Relaxed structures from a DFT study of interstitial Au in HfO2 (P21/c)

They can include metastable forms and reference structures, such as a clean host or a free molecule. Learned potentials proposed many of the starting structures, and made any amorphous part.

A periodic cell (AuHf24O48, charge +2, net moment 1 μB), relaxed in DD-RSH-CAM:
73
Lattice="5.9776 -5.1817 -5.2301 5.9776 5.1817 -5.2301 3.3847 0 10.4407" pbc="T T T"
O 8.42 0.842 -7.034
Hf 10.104 -0.227 -6.694
Hf 7.262 2.348 -6.352
O 8.975 -1.738 -5.99
O 10.85 1.241 -5.309
O 6.21 -1.248 -5.165
O 11.313 -1.263 -5.098
O 6.146 3.916 -5.068
O 8.085 1.731 -4.485
O 7.96 -3.408 -4.336
Hf 9.797 -2.355 -4.123
Hf 9.832 2.713 -4.146
Hf 6.956 0.22 -3.78
Hf 12.013 0.187 -3.694
Hf 6.595 -4.994 -3.513
O 8.639 -0.85 -3.441
O 5.383 1.327 -2.804
O 5.192 -3.816 -2.656
O 10.436 1.316 -2.732
O 5.89 -1.373 -2.588
O 10.896 -1.351 -2.505
O 5.699 3.848 -2.441
O 2.62 0.964 -1.868
O 7.557 -4.351 -1.795
O 7.615 0.858 -1.844
O 12.727 0.86 -1.814
Hf 4.487 -0.194 -1.731
Hf 9.33 -0.217 -1.523
Hf 14.426 -0.218 -1.523
Hf 6.458 -2.808 -1.053
Hf 6.488 2.387 -1.082
O 3.123 -1.782 -0.91
O 8.169 -1.741 -0.816
O 8.171 3.474 -0.801
O 4.936 1.258 -0.176
O 9.987 1.258 -0.136
Au 2.551 -0.005 -0.008
O 5.369 -1.266 0.056
O 10.457 -1.265 0.102
O 7.179 -3.463 0.808
O 7.197 1.729 0.787
O 12.275 1.735 0.783
Hf 8.897 -2.382 1.075
Hf 8.908 2.804 1.074
Hf 6.019 0.211 1.489
Hf 11.114 0.21 1.489
O 7.717 -0.868 1.78
O 12.83 -0.864 1.81
O 7.751 4.31 1.819
O 2.485 -0.971 1.853
O 9.593 -3.847 2.515
O 4.405 1.306 2.454
O 9.548 1.344 2.471
O 4.874 -1.342 2.681
O 10.008 -1.323 2.698
O 10.062 3.869 2.741
O 6.716 0.865 3.377
Hf 3.357 -0.206 3.701
Hf 8.431 -0.194 3.66
Hf 5.569 -2.807 4.122
Hf 10.612 -2.72 4.112
Hf 5.559 2.371 4.122
O 7.288 -1.726 4.388
O 7.27 3.445 4.409
O 9.097 -3.923 5.141
O 3.994 1.245 5.103
O 9.131 1.256 5.064
O 4.495 -1.252 5.323
O 6.295 1.701 5.998
Hf 8.009 -2.38 6.249
Hf 7.979 2.788 6.279
Hf 5.132 0.199 6.725
O 6.91 -0.837 6.991

A periodic cell (AuHf24O48, charge +1), relaxed in DD-RSH-CAM:
73
Lattice="5.9776 -5.1817 -5.2301 5.9776 5.1817 -5.2301 3.3847 0 10.4407" pbc="T T T"
O 8.54 0.872 -7.04
Hf 10.304 -0.277 -6.917
Hf 7.334 -2.812 -6.333
Hf 7.307 2.397 -6.312
O 9.118 -1.814 -6.132
O 10.911 1.221 -5.386
O 11.433 -1.317 -5.165
O 6.22 3.952 -5.159
O 6.21 -1.267 -5.088
Au 9.153 0.247 -4.583
O 8.107 -3.503 -4.498
O 7.858 1.971 -4.279
Hf 9.833 -2.466 -4.185
Hf 12.046 0.189 -3.701
Hf 6.687 0.176 -3.603
O 8.41 -1.156 -3.27
O 5.35 -3.864 -2.766
O 5.256 1.331 -2.693
O 10.466 1.398 -2.717
O 5.856 3.812 -2.578
O 5.737 -1.337 -2.457
O 10.878 -1.31 -2.521
O 7.635 -4.284 -1.833
O 2.484 0.828 -1.816
O 7.628 0.827 -1.837
O 12.751 0.86 -1.831
Hf 4.182 -0.223 -1.492
Hf 9.342 -0.249 -1.482
Hf 14.473 -0.205 -1.549
Hf 6.479 -2.803 -1.075
Hf 6.495 2.37 -1.09
O 3.06 -1.743 -0.763
O 8.208 3.445 -0.832
O 8.152 -1.698 -0.735
O 4.916 1.227 -0.099
O 10.002 1.234 -0.112
O 10.477 -1.265 0.111
O 5.357 -1.264 0.151
O 7.209 -3.477 0.791
O 7.233 1.697 0.776
O 12.298 1.707 0.781
Hf 8.922 -2.39 1.103
Hf 8.934 2.79 1.078
Hf 3.797 -2.246 1.158
Hf 0.929 0.234 1.484
Hf 6.066 0.209 1.538
Hf 11.129 0.209 1.524
O 12.874 -0.871 1.738
O 7.75 -0.892 1.836
O 2.676 -0.763 1.814
O 7.759 4.299 1.797
O 9.581 -3.857 2.484
O 4.498 1.345 2.501
O 9.59 1.326 2.505
O 10.061 -1.333 2.727
O 10.056 3.833 2.714
O 4.934 -1.291 2.751
O 6.788 0.877 3.408
Hf 3.37 -0.181 3.726
Hf 8.484 -0.229 3.702
Hf 5.589 -2.806 4.133
Hf 5.606 2.379 4.13
O 7.303 -1.731 4.418
O 7.317 3.452 4.391
O 9.149 -3.912 5.087
O 9.125 1.237 5.116
O 4.034 1.267 5.107
O 4.506 -1.265 5.343
O 6.338 1.717 6.006
Hf 8.062 2.789 6.249
Hf 8.021 -2.404 6.288
Hf 5.172 0.202 6.734
O 6.881 -0.877 7.032

A periodic cell (AuHf24O48, net moment 1 μB), relaxed in DD-RSH-CAM:
73
Lattice="5.9776 -5.1817 -5.2301 5.9776 5.1817 -5.2301 3.3847 0 10.4407" pbc="T T T"
O 8.543 0.916 -7.096
Hf 10.289 -0.249 -6.869
Hf 7.336 -2.83 -6.337
Hf 7.299 2.391 -6.307
O 9.131 -1.871 -6.183
O 11.053 1.251 -5.424
O 11.459 -1.329 -5.167
O 6.211 3.954 -5.159
O 6.204 -1.289 -5.082
Au 9.079 0.284 -4.58
O 8.106 -3.524 -4.525
O 7.816 2.012 -4.252
Hf 9.792 -2.401 -4.191
Hf 12.034 0.201 -3.736
Hf 6.682 0.135 -3.581
O 8.336 -1.292 -3.129
O 5.361 -3.864 -2.785
O 5.251 1.33 -2.689
O 10.482 1.408 -2.726
O 5.851 3.819 -2.565
O 10.892 -1.296 -2.518
O 5.704 -1.342 -2.443
O 7.667 -4.267 -1.856
O 2.473 0.8 -1.821
O 7.632 0.829 -1.843
O 12.756 0.867 -1.845
Hf 14.462 -0.209 -1.558
Hf 9.335 -0.266 -1.501
Hf 4.18 -0.22 -1.48
Hf 6.531 -2.789 -1.092
Hf 6.486 2.372 -1.098
O 3.059 -1.756 -0.764
O 8.21 3.45 -0.838
O 8.148 -1.64 -0.646
O 4.917 1.235 -0.105
O 10.004 1.234 -0.122
O 10.495 -1.268 0.11
O 5.353 -1.249 0.155
O 7.265 -3.49 0.798
O 7.242 1.687 0.765
O 12.304 1.696 0.754
Hf 8.927 -2.375 1.123
Hf 3.8 -2.26 1.143
Hf 8.93 2.788 1.07
Hf 0.929 0.231 1.483
Hf 6.053 0.225 1.534
Hf 11.136 0.215 1.517
O 12.875 -0.866 1.748
O 2.685 -0.769 1.81
O 7.751 4.288 1.793
O 7.735 -0.895 1.864
O 9.591 -3.862 2.486
O 9.575 1.32 2.499
O 4.502 1.368 2.492
O 10.062 -1.328 2.737
O 10.051 3.823 2.715
O 4.937 -1.286 2.751
O 6.785 0.887 3.411
Hf 3.38 -0.179 3.715
Hf 8.475 -0.227 3.706
Hf 5.591 -2.809 4.122
Hf 5.604 2.385 4.129
O 7.296 -1.726 4.42
O 7.316 3.453 4.399
O 9.137 -3.921 5.078
O 9.125 1.225 5.117
O 4.044 1.268 5.103
O 4.507 -1.268 5.341
O 6.341 1.716 6.015
Hf 8.016 -2.414 6.289
Hf 8.062 2.797 6.269
Hf 5.176 0.197 6.728
O 6.874 -0.887 7.029

A periodic cell (AuHf24O48, charge -1), relaxed in DD-RSH-CAM:
73
Lattice="5.9776 -5.1817 -5.2301 5.9776 5.1817 -5.2301 3.3847 0 10.4407" pbc="T T T"
O 8.423 0.851 -7.026
Hf 10.168 -0.215 -6.77
Hf 7.278 2.41 -6.351
Hf 7.329 -2.883 -6.337
O 8.994 -1.755 -6.004
O 10.795 1.232 -5.309
O 11.369 -1.27 -5.174
O 6.11 -1.123 -5.145
O 6.164 3.977 -5.141
O 7.969 1.831 -4.446
Hf 9.912 -2.491 -4.287
Hf 9.742 2.816 -4.115
Hf 6.852 0.342 -3.767
Hf 11.961 0.21 -3.713
O 8.826 -0.536 -3.598
Au 7.529 -2.292 -3.363
O 5.317 1.377 -2.799
O 5.146 -3.91 -2.684
O 10.443 1.37 -2.708
O 10.9 -1.369 -2.555
O 5.745 3.848 -2.535
O 5.552 -1.279 -2.392
O 2.552 1.066 -2.127
O 7.609 0.856 -1.864
O 12.717 0.87 -1.841
O 7.504 -4.501 -1.653
Hf 9.337 -0.197 -1.578
Hf 14.433 -0.195 -1.562
Hf 4.052 -0.15 -1.491
Hf 6.481 2.393 -1.169
Hf 6.357 -2.835 -1.054
O 2.997 -1.702 -0.786
O 8.103 -1.674 -0.792
O 8.199 3.382 -0.806
O 4.999 1.267 -0.194
O 9.984 1.233 -0.14
O 10.451 -1.272 0.072
O 5.292 -1.275 0.167
O 2.471 1.039 0.277
O 7.145 -3.448 0.808
O 7.188 1.705 0.779
O 12.287 1.693 0.785
Hf 8.886 -2.378 1.051
Hf 8.877 2.79 1.074
Hf 6.034 0.175 1.501
Hf 11.098 0.195 1.505
Hf 0.944 0.263 1.534
O 7.719 -0.902 1.814
O 12.769 -0.919 1.816
O 7.704 4.308 1.778
O 2.56 -0.965 1.916
O 9.525 -3.872 2.446
O 4.453 1.284 2.437
O 9.543 1.323 2.458
O 10.017 -1.364 2.699
O 4.922 -1.332 2.736
O 10.008 3.862 2.697
O 6.758 0.876 3.359
Hf 3.326 -0.247 3.705
Hf 8.458 -0.216 3.678
Hf 5.576 -2.803 4.137
Hf 5.579 2.369 4.078
O 7.261 -1.71 4.429
O 7.258 3.499 4.382
O 9.105 1.33 5.042
O 9.129 -3.882 5.07
O 3.992 1.271 5.055
O 4.458 -1.273 5.311
O 6.344 1.685 5.877
Hf 8.013 -2.368 6.339
Hf 8.014 2.84 6.261
Hf 5.127 0.236 6.644
O 6.754 -0.908 7.029

A periodic cell (AuHf24O48, charge -2, net moment 1 μB), relaxed in DD-RSH-CAM:
73
Lattice="5.9776 -5.1817 -5.2301 5.9776 5.1817 -5.2301 3.3847 0 10.4407" pbc="T T T"
O 8.395 0.797 -6.998
Hf 10.19 -0.194 -6.759
Hf 7.415 -2.912 -6.272
Hf 7.275 2.375 -6.315
O 9.092 -1.751 -5.977
O 10.801 1.257 -5.284
O 11.468 -1.169 -5.2
O 6.138 -1.173 -5.129
O 6.099 3.87 -5.119
O 7.961 1.794 -4.388
Hf 10.079 -2.309 -4.194
Hf 4.643 -2.35 -4.062
Hf 9.745 2.794 -4.12
Hf 6.843 0.244 -3.701
Hf 12.027 0.3 -3.714
Au 7.639 -2.59 -3.476
O 8.787 -0.61 -3.505
O 5.368 1.383 -2.78
O 5.104 -3.876 -2.667
O 10.45 1.384 -2.693
O 10.969 -1.291 -2.546
O 5.743 3.846 -2.541
O 5.535 -1.195 -2.387
O 2.74 1.381 -2.336
O 7.616 0.841 -1.804
O 12.748 0.933 -1.836
O 7.462 -4.503 -1.638
Hf 9.348 -0.182 -1.545
Hf 14.45 -0.187 -1.521
Hf 3.873 -0.094 -1.457
Hf 6.466 2.374 -1.17
Hf 6.33 -2.754 -1.103
O 3.068 -1.86 -0.817
O 8.143 -1.691 -0.829
O 8.206 3.368 -0.834
O 2.107 0.485 -0.263
O 4.91 1.314 -0.158
O 9.981 1.256 -0.118
O 10.464 -1.259 0.078
O 5.285 -1.249 0.186
O 7.167 -3.389 0.802
O 7.154 1.742 0.773
O 12.263 1.727 0.815
Hf 8.901 -2.361 1.056
Hf 8.875 2.807 1.086
Hf 0.885 0.135 1.477
Hf 6.015 0.188 1.5
Hf 11.106 0.2 1.526
O 7.719 -0.884 1.792
O 12.776 -0.918 1.808
O 7.734 4.345 1.78
O 2.591 -0.907 1.876
O 4.473 1.351 2.449
O 9.56 -3.886 2.475
O 9.54 1.336 2.467
O 10.003 -1.363 2.699
O 10.012 3.857 2.739
O 4.915 -1.3 2.758
O 6.793 0.903 3.304
Hf 3.274 -0.215 3.708
Hf 8.471 -0.23 3.686
Hf 5.596 2.363 4.054
Hf 5.572 -2.769 4.166
O 7.234 3.518 4.387
O 7.232 -1.649 4.476
O 9.02 -3.889 5.113
O 3.983 1.295 5.062
O 9.104 1.267 5.065
O 4.431 -1.24 5.334
O 6.384 1.58 5.737
Hf 7.959 2.769 6.292
Hf 5.114 0.278 6.656
O 6.687 -0.898 7.105

A periodic cell (AuHf24O48, charge -3), relaxed in DD-RSH-CAM:
73
Lattice="5.9776 -5.1817 -5.2301 5.9776 5.1817 -5.2301 3.3847 0 10.4407" pbc="T T T"
O 8.373 0.776 -6.98
Hf 10.198 -0.191 -6.74
Hf 7.444 -2.897 -6.254
Hf 7.268 2.363 -6.298
O 9.124 -1.76 -5.997
O 10.796 1.26 -5.269
O 6.16 -1.171 -5.16
O 11.49 -1.156 -5.209
O 6.095 3.859 -5.111
O 7.955 1.777 -4.373
Hf 10.101 -2.331 -4.187
Hf 9.736 2.783 -4.113
Hf 4.689 -2.345 -4.035
Hf 6.844 0.199 -3.668
Hf 12.03 0.306 -3.721
Au 7.65 -2.593 -3.488
O 8.801 -0.611 -3.502
O 5.383 1.403 -2.777
O 10.458 1.382 -2.684
O 5.029 -3.868 -2.634
O 10.979 -1.293 -2.54
O 5.75 3.862 -2.539
O 2.754 1.414 -2.353
O 5.46 -1.135 -2.332
O 7.619 0.834 -1.786
O 12.758 0.938 -1.838
O 7.454 -4.483 -1.663
Hf 9.355 -0.188 -1.545
Hf 14.466 -0.184 -1.516
Hf 3.831 -0.089 -1.451
Hf 6.463 2.379 -1.176
Hf 6.305 -2.724 -1.141
O 3.065 -1.881 -0.808
O 8.148 -1.69 -0.831
O 8.207 3.375 -0.847
O 2.022 0.428 -0.354
O 4.906 1.301 -0.16
O 9.984 1.258 -0.117
O 10.469 -1.257 0.077
O 5.28 -1.257 0.209
O 7.173 -3.396 0.788
O 7.156 1.741 0.768
O 12.267 1.727 0.822
Hf 8.9 -2.368 1.047
Hf 8.878 2.81 1.082
Hf 0.877 0.174 1.47
Hf 6.022 0.179 1.498
Hf 11.117 0.203 1.53
O 7.722 -0.891 1.79
O 12.781 -0.916 1.804
O 7.734 4.342 1.778
O 2.596 -0.894 1.853
O 9.553 -3.896 2.462
O 4.504 1.343 2.453
O 9.538 1.333 2.462
O 10.005 -1.373 2.69
O 10.003 3.84 2.737
O 4.916 -1.301 2.769
O 6.809 0.903 3.3
Hf 3.264 -0.2 3.683
Hf 8.484 -0.235 3.686
Hf 5.611 2.362 4.049
Hf 5.588 -2.767 4.18
O 7.238 3.522 4.384
O 7.24 -1.643 4.482
O 3.985 1.3 5.049
O 9 -3.891 5.126
O 9.093 1.259 5.068
O 4.425 -1.233 5.334
O 6.387 1.578 5.73
Hf 7.965 2.768 6.303
Hf 5.113 0.283 6.654
O 6.664 -0.895 7.109

A periodic cell (AuHf24O48, charge -3, net moment 2 μB), relaxed in DD-RSH-CAM:
73
Lattice="5.9776 -5.1817 -5.2301 5.9776 5.1817 -5.2301 3.3847 0 10.4407" pbc="T T T"
O 8.413 0.767 -7.072
Hf 10.16 -0.194 -6.721
Hf 7.339 2.353 -6.363
Hf 7.317 -2.841 -6.271
O 9.021 -1.73 -6.035
O 10.866 1.268 -5.328
O 6.177 -1.23 -5.185
O 11.318 -1.185 -5.095
O 6.151 3.833 -5.104
O 8.094 1.613 -4.586
O 7.831 -3.088 -4.276
Hf 9.789 -2.296 -4.158
Hf 9.704 2.831 -4.185
Hf 6.895 0.198 -3.79
Hf 11.998 0.244 -3.699
O 8.687 -0.764 -3.458
O 5.393 1.316 -2.865
O 8.17 3.463 -2.83
O 5.193 -3.818 -2.685
O 10.461 1.369 -2.736
O 5.852 -1.345 -2.593
O 10.922 -1.263 -2.49
O 5.629 3.841 -2.465
O 2.604 1 -1.978
O 7.654 0.847 -1.868
O 7.533 -4.369 -1.813
O 12.752 0.912 -1.813
Hf 4.3 -0.176 -1.605
Hf 9.35 -0.204 -1.546
Hf 14.44 -0.217 -1.504
Hf 6.686 2.484 -1.21
Hf 6.422 -2.79 -1.122
O 3.177 -1.937 -1.038
O 8.213 -1.768 -0.871
O 8.101 3.725 -0.481
O 5.142 1.401 -0.31
O 9.993 1.261 -0.151
O 5.528 -1.304 0.019
O 10.464 -1.27 0.098
Au 3.08 0.173 0.716
O 7.301 1.699 0.741
O 7.221 -3.492 0.768
O 12.286 1.72 0.791
Hf 8.901 -2.4 1.054
Hf 8.912 2.845 1.138
Hf 5.966 0.247 1.412
Hf 11.127 0.194 1.484
Hf 0.725 0.126 1.606
O 7.722 -0.89 1.751
O 12.807 -0.894 1.774
O 7.687 4.272 1.941
O 9.553 -3.882 2.492
O 9.585 1.326 2.467
O 4.537 1.492 2.521
O 10.019 -1.38 2.695
O 4.935 -1.308 2.712
O 10.051 3.872 2.735
O 6.781 0.895 3.333
Hf 3.273 -0.25 3.583
Hf 8.45 -0.223 3.63
Hf 5.563 -2.776 4.12
Hf 5.579 2.371 4.105
O 7.284 -1.715 4.392
O 7.256 3.486 4.432
O 9.116 1.243 5.026
O 9.051 -3.926 5.128
O 4.012 1.23 5.09
O 4.534 -1.304 5.347
O 6.329 1.673 5.928
Hf 8.037 -2.37 6.286
Hf 8.003 2.768 6.285
Hf 5.148 0.217 6.709
O 6.879 -0.849 6.964

A periodic cell (AuHf24O48, charge +1), relaxed in DD-RSH-CAM:
73
Lattice="5.9776 -5.1817 -5.2301 5.9776 5.1817 -5.2301 3.3847 0 10.4407" pbc="T T T"
O 8.414 0.763 -7.051
Hf 10.162 -0.234 -6.721
Hf 7.235 -2.715 -6.282
O 8.962 -1.678 -5.969
O 10.848 1.23 -5.307
O 11.304 -1.27 -5.113
O 6.174 -1.227 -5.138
O 6.157 3.961 -5.08
O 8.031 1.743 -4.473
O 7.95 -3.367 -4.335
Hf 9.761 2.785 -4.155
Hf 9.735 -2.37 -4.134
Hf 6.909 0.223 -3.744
Hf 11.958 0.205 -3.707
Hf 6.765 -4.905 -3.55
O 8.607 -0.828 -3.421
O 5.354 1.337 -2.779
O 5.235 -3.811 -2.659
O 10.397 1.349 -2.74
O 5.835 -1.331 -2.544
O 10.872 -1.325 -2.511
O 5.741 3.865 -2.47
O 2.68 1.156 -1.966
O 7.58 -4.31 -1.764
O 7.595 0.877 -1.828
O 12.695 0.883 -1.823
Hf 4.404 -0.176 -1.634
Hf 14.385 -0.189 -1.555
Hf 9.304 -0.202 -1.53
Hf 6.455 2.403 -1.084
Hf 6.413 -2.789 -1.045
O 3.233 -1.97 -0.958
O 8.138 -1.717 -0.802
O 8.155 3.474 -0.807
Au 1.938 -0.247 -0.653
O 4.88 1.267 -0.149
O 9.97 1.264 -0.139
O 10.442 -1.267 0.097
O 5.35 -1.237 0.088
O 7.159 -3.452 0.814
O 7.173 1.731 0.787
O 12.245 1.736 0.806
Hf 8.87 -2.379 1.074
Hf 8.887 2.806 1.07
Hf 5.992 0.229 1.502
Hf 11.106 0.181 1.478
O 2.551 -0.872 1.803
O 7.688 -0.877 1.796
O 12.819 -0.898 1.807
O 7.703 4.321 1.804
O 9.575 -3.872 2.495
O 4.414 1.333 2.477
O 9.541 1.291 2.453
O 4.886 -1.326 2.699
O 9.978 -1.345 2.703
O 9.988 3.784 2.691
O 6.726 0.892 3.368
Hf 3.347 -0.209 3.68
Hf 8.41 -0.209 3.666
Hf 10.678 2.246 4.046
Hf 5.541 -2.79 4.126
Hf 5.554 2.39 4.101
O 7.242 -1.697 4.428
O 7.266 3.477 4.414
O 9.02 -3.865 5.139
O 3.999 1.265 5.093
O 9.119 1.264 5.053
O 4.474 -1.234 5.317
O 6.324 1.697 5.939
Hf 7.98 -2.371 6.294
Hf 7.996 2.803 6.279
Hf 5.134 0.249 6.686
O 6.848 -0.827 7.041

A periodic cell (AuHf24O48, charge +2, atomic moments summing to 0.9 μB), relaxed in r2SCAN:
73
Lattice="5.9776 -5.1817 -5.2301 5.9776 5.1817 -5.2301 3.3847 0 10.4407" pbc="T T T"
O 8.61 0.98 -7.101
Hf 10.484 -0.191 -6.959
Hf 7.265 -2.833 -6.343
Hf 7.232 2.471 -6.323
O 9.123 -1.802 -6.155
O 10.92 1.269 -5.398
O 11.366 -1.255 -5.165
Au 8.54 0.005 -5.229
O 6.228 3.943 -5.157
O 6.157 -1.262 -5.061
O 8.088 -3.435 -4.463
O 7.954 1.81 -4.302
Hf 9.846 -2.464 -4.136
Hf 12.007 0.223 -3.732
Hf 6.594 0.197 -3.501
O 8.468 -0.973 -3.358
O 5.387 -3.842 -2.796
O 10.379 1.314 -2.767
O 5.188 1.377 -2.649
O 5.912 3.811 -2.581
O 10.873 -1.335 -2.543
O 5.713 -1.333 -2.433
O 7.619 -4.328 -1.82
O 2.445 0.839 -1.782
O 7.562 0.825 -1.77
O 12.695 0.859 -1.828
Hf 14.42 -0.191 -1.56
Hf 4.139 -0.223 -1.457
Hf 9.348 -0.203 -1.515
Hf 6.498 -2.79 -1.076
Hf 6.465 2.376 -1.049
O 3.012 -1.74 -0.765
O 8.189 -1.713 -0.805
O 8.185 3.435 -0.824
O 4.872 1.245 -0.072
O 9.967 1.25 -0.117
O 5.359 -1.252 0.137
O 10.494 -1.243 0.099
O 7.2 -3.433 0.812
O 7.181 1.739 0.831
O 12.273 1.719 0.787
Hf 8.92 -2.368 1.083
Hf 3.835 -2.342 1.114
Hf 8.91 2.811 1.082
Hf 0.984 0.229 1.459
Hf 6.043 0.198 1.542
Hf 11.114 0.21 1.497
O 7.767 -0.853 1.81
O 2.678 -0.831 1.783
O 12.9 -0.819 1.752
O 7.735 4.333 1.773
O 9.544 -3.829 2.481
O 4.457 1.322 2.509
O 9.589 1.342 2.524
O 4.941 -1.346 2.732
O 10.083 -1.307 2.749
O 10.027 3.866 2.703
O 6.75 0.856 3.439
Hf 3.364 -0.215 3.715
Hf 8.456 -0.216 3.713
Hf 5.565 -2.808 4.129
Hf 5.574 2.377 4.13
O 7.284 -1.741 4.4
O 7.303 3.449 4.381
O 9.126 -3.922 5.075
O 4.006 1.262 5.104
O 9.096 1.262 5.146
O 4.5 -1.255 5.339
O 6.3 1.753 6.035
Hf 7.986 -2.385 6.287
Hf 8.02 2.813 6.26
Hf 5.142 0.222 6.727
O 6.864 -0.848 7.033
